Relaxed structures: Mn2Ni5Si

One point defect at a time was put into Mn2Ni5Si: Mn vacancy; Ni-on-Mn antisite. The perfect cell has 32 atoms. Its lattice was held, and the atoms relaxed.

Mn2Ni5Si (Pbam), spin-polarized, relaxed in PBEsol:
{"group": "Pbam", "cell": {"a": 4.951, "b": 9.817, "c": 3.625}, "sites": [["Mn", "4g", 0.2094, 0.1343, 0], ["Ni", "2b", 0, 0, 0.5], ["Ni", "4g", 0.2117, 0.3858, 0], ["Ni", "4h", 0.0415, 0.7462, 0.5], ["Si", "2d", 0, 0.5, 0.5]]}

A neutral Mn vacancy in Mn2Ni5Si (Pbam), 32-atom cell, spin-polarized, relaxed in PBEsol:
31
Lattice="-4.9511 0 -3.6251 4.9511 0 -3.6251 0 -9.8169 0" pbc="T T T"
Ni 0.064 -9.768 -5.484
Ni 2.209 -7.444 -5.483
Ni -0.237 -7.328 -5.455
Si -2.449 -9.805 -5.438
Si -0.013 -4.92 -5.449
Ni 2.46 -4.927 -5.447
Ni 0.22 -2.479 -5.443
Ni -2.254 -2.416 -5.43
Ni -1.473 -8.702 -3.625
Ni 3.55 -8.694 -3.625
Mn 1.026 -8.492 -3.625
Mn -1.451 -6.252 -3.625
Mn 3.451 -6.26 -3.625
Ni -3.937 -6.076 -3.625
Ni 1.014 -6.024 -3.625
Ni -1.038 -3.789 -3.625
Ni 3.901 -3.798 -3.625
Mn -3.512 -3.589 -3.625
Mn 1.446 -3.587 -3.625
Mn -0.988 -1.273 -3.625
Mn 3.945 -1.314 -3.625
Ni -3.48 -1.067 -3.625
Ni 1.46 -1.116 -3.625
Si -2.449 -9.805 -1.812
Ni 0.064 -9.768 -1.766
Ni 2.209 -7.444 -1.767
Ni -0.237 -7.328 -1.795
Si -0.013 -4.92 -1.801
Ni 2.46 -4.927 -1.803
Ni 0.22 -2.479 -1.807
Ni -2.254 -2.416 -1.821

A neutral Mn vacancy in Mn2Ni5Si (Pbam), 32-atom cell, spin-polarized, relaxed in r2SCAN:
31
Lattice="-4.9698 0 -3.7019 4.9698 0 -3.7019 0 -9.823 0" pbc="T T T"
Si -2.445 -9.813 -5.551
Ni 0.08 -9.761 -5.613
Ni 2.154 -7.467 -5.611
Ni -0.295 -7.327 -5.576
Si -0.016 -4.922 -5.562
Ni 2.463 -4.933 -5.561
Ni 0.272 -2.487 -5.557
Ni -2.21 -2.409 -5.542
Ni -1.536 -8.727 -3.702
Ni 3.518 -8.726 -3.702
Mn 0.979 -8.482 -3.702
Mn -1.515 -6.263 -3.702
Mn 3.401 -6.276 -3.702
Ni -4.013 -6.064 -3.702
Ni 0.955 -6.001 -3.702
Ni -0.999 -3.815 -3.702
Ni 3.962 -3.831 -3.702
Mn -3.481 -3.578 -3.702
Mn 1.497 -3.573 -3.702
Mn -0.935 -1.283 -3.702
Mn 4.01 -1.333 -3.702
Ni 1.526 -1.085 -3.702
Ni -3.444 -1.037 -3.702
Si -2.445 -9.813 -1.853
Ni -2.21 -2.409 -1.862
Ni 0.08 -9.761 -1.791
Ni 2.154 -7.467 -1.793
Ni -0.295 -7.327 -1.828
Si -0.016 -4.922 -1.842
Ni 2.463 -4.933 -1.842
Ni 0.272 -2.487 -1.846

A neutral Ni-on-Mn antisite in Mn2Ni5Si (Pbam), 32-atom cell, spin-polarized, relaxed in PBEsol:
32
Lattice="-4.9511 0 -3.6251 4.9511 0 -3.6251 0 -9.8169 0" pbc="T T T"
Ni -0.163 -7.329 -5.459
Si -2.537 -9.774 -5.385
Ni -0.028 -9.816 -5.442
Ni 2.3 -7.39 -5.436
Ni -2.466 -4.905 -5.438
Si 0.01 -4.916 -5.446
Ni 0.183 -2.497 -5.437
Ni -2.291 -2.408 -5.434
Ni -1.392 -8.662 -3.625
Ni 3.543 -8.703 -3.625
Ni -3.849 -8.568 -3.625
Mn 1.054 -8.496 -3.625
Mn -1.4 -6.227 -3.625
Mn 3.522 -6.237 -3.625
Ni -3.876 -6.07 -3.625
Ni 1.068 -6.024 -3.625
Ni -1.055 -3.781 -3.625
Ni 3.889 -3.783 -3.625
Mn -3.524 -3.614 -3.625
Mn 1.43 -3.582 -3.625
Mn -1.058 -1.292 -3.625
Mn 3.879 -1.312 -3.625
Ni -3.562 -1.175 -3.625
Ni 1.414 -1.11 -3.625
Si -2.537 -9.774 -1.865
Ni -0.028 -9.816 -1.808
Ni 2.3 -7.39 -1.814
Ni -0.163 -7.329 -1.791
Ni -2.466 -4.905 -1.812
Si 0.01 -4.916 -1.805
Ni 0.183 -2.497 -1.814
Ni -2.291 -2.408 -1.816

A neutral Ni-on-Mn antisite in Mn2Ni5Si (Pbam), 32-atom cell, spin-polarized, relaxed in r2SCAN:
32
Lattice="-4.9698 0 -3.7019 4.9698 0 -3.7019 0 -9.823 0" pbc="T T T"
Ni -0.001 -9.805 -5.567
Ni 2.231 -7.424 -5.57
Ni -0.235 -7.324 -5.575
Si 0.005 -4.915 -5.559
Ni 0.251 -2.501 -5.555
Si -2.523 -9.793 -5.524
Ni -2.485 -4.915 -5.549
Ni -2.232 -2.401 -5.547
Ni -1.49 -8.716 -3.702
Ni 3.515 -8.737 -3.702
Ni -3.944 -8.531 -3.702
Mn 0.997 -8.481 -3.702
Mn -1.47 -6.251 -3.702
Mn 3.464 -6.255 -3.702
Ni -3.966 -6.054 -3.702
Ni 1.005 -6.002 -3.702
Ni -1.003 -3.816 -3.702
Ni 3.959 -3.819 -3.702
Mn -3.483 -3.591 -3.702
Mn 1.491 -3.569 -3.702
Mn -0.989 -1.315 -3.702
Mn 3.965 -1.336 -3.702
Ni -3.502 -1.105 -3.702
Ni 1.487 -1.079 -3.702
Si -2.523 -9.793 -1.88
Ni -2.485 -4.915 -1.854
Ni -2.232 -2.401 -1.857
Ni -0.001 -9.805 -1.837
Ni 2.231 -7.424 -1.834
Ni -0.235 -7.324 -1.829
Si 0.005 -4.915 -1.845
Ni 0.251 -2.501 -1.849
